Relaxed structures: Bi4P

In Bi4P, every P atom was replaced by Ge, As or Sn. Each began in the structure of Bi4P, and the atoms and the lattice relaxed within its symmetry.

Bi4Ge (I4/mmm), unstable to distortion according to a learned potential, relaxed in PBE (VASP):
{"group": "I4/mmm", "cell": {"a": 3.779, "c": 20.75}, "sites": [["Bi", "4e", 0, 0, 0.203], ["Bi", "4e", 0, 0, 0.4189], ["Ge", "2a", 0, 0, 0]]}
